Relaxed structures: AgNCO

The amount of Sc in AgNCO was varied, by putting it in place of one Ag atom in cells of 48, 32 and 16 atoms. In each cell the atoms and the lattice relaxed.

Sc substituting for Ag in AgNCO (Cmcm), 8.33% Sc, relaxed in r2SCAN+rVV10 (doubtful):
{"group": "C2/m", "cell": {"a": 15.779, "b": 10.229, "c": 10.783, "beta": 129.09}, "sites": [["Ag", "2d", 0, 0.5, 0.5], ["Ag", "4g", 0, 0.3628, 0], ["Ag", "4h", 0, 0.1928, 0.5], ["Ag", "4i", 0.2485, 0.5, 0.7234], ["Ag", "8j", 0.2425, 0.1801, 0.7636], ["C", "4i", 0.1148, 0, 0.2769], ["C", "4i", 0.1263, 0.5, 0.7524], ["C", "8j", 0.1068, 0.1767, 0.7636], ["C", "8j", 0.1283, 0.3396, 0.2515], ["N", "4i", 0.12, 0, 0.3914], ["N", "4i", 0.1344, 0.5, 0.8691], ["N", "8j", 0.0893, 0.1587, 0.8536], ["N", "8j", 0.1312, 0.3352, 0.3636], ["O", "4i", 0.1209, 0, 0.5063], ["O", "4i", 0.1458, 0.5, 0.9931], ["O", "8j", 0.0845, 0.1441, 0.9644], ["O", "8j", 0.1347, 0.3314, 0.4807], ["Sc", "2a", 0, 0, 0]]}

Sc substituting for Ag in AgNCO (Cmcm), 8.33% Sc, relaxed in rVV10:
{"group": "C2/m", "cell": {"a": 16.077, "b": 10.467, "c": 10.825, "beta": 128.14}, "sites": [["Ag", "2d", 0, 0.5, 0.5], ["Ag", "4g", 0, 0.3625, 0], ["Ag", "4h", 0, 0.1973, 0.5], ["Ag", "4i", 0.2498, 0, 0.275], ["Ag", "8j", 0.2407, 0.1764, 0.7646], ["C", "4i", 0.1147, 0, 0.2751], ["C", "4i", 0.1264, 0.5, 0.7481], ["C", "8j", 0.1049, 0.1771, 0.7613], ["C", "8j", 0.1295, 0.3406, 0.2473], ["N", "4i", 0.1178, 0, 0.3881], ["N", "4i", 0.134, 0.5, 0.8649], ["N", "8j", 0.0864, 0.1576, 0.8502], ["N", "8j", 0.133, 0.3354, 0.3604], ["O", "4i", 0.1178, 0, 0.5029], ["O", "4i", 0.1453, 0.5, 0.9894], ["O", "8j", 0.082, 0.1421, 0.9625], ["O", "8j", 0.1372, 0.3311, 0.479], ["Sc", "2a", 0, 0, 0]]}

Sc substituting for Ag in AgNCO (Cmcm), 12.5% Sc, relaxed in r2SCAN+rVV10 (doubtful):
32
Lattice="-5.003 -4.9511 -0.6415 -2.3727 5.2047 -5.8155 1.8189 -5.8413 -6.1623" pbc="T T T"
N -2.055 -3.059 -11.057
O -2.151 -1.81 -11.082
C -5.313 -4.356 -10.713
N -5.408 -3.189 -10.568
Ag -4.862 -6.12 -9.497
O -3.27 -3.931 -8.029
O -2.402 1.613 -8.023
N -3.251 -2.715 -7.889
C -1.774 -7.204 -7.8
C -3.255 -1.546 -7.747
O 0.465 -4.494 -6.986
C 0.134 -2.147 -7.014
N 0.213 -3.248 -6.497
Ag -2.117 -5.572 -6.401
Ag -3.44 -0.016 -6.218
N -5.769 -2.34 -6.123
Ag -0.277 -0.318 -5.989
C -5.69 -3.441 -5.605
O -6.022 -1.094 -5.633
C -2.302 -4.042 -4.872
C -3.782 1.616 -4.819
N -2.306 -2.872 -4.73
O -3.154 -7.201 -4.596
O -2.287 -1.657 -4.59
Ag -1.592 -5.396 -3.402
Ag -3.688 0.127 -3.228
Ag -0.695 0.532 -3.123
N -0.149 -2.399 -2.051
C -0.244 -1.232 -1.907
N -3.502 -2.529 -1.563
O -3.405 -3.778 -1.537
Sc 0 0 0
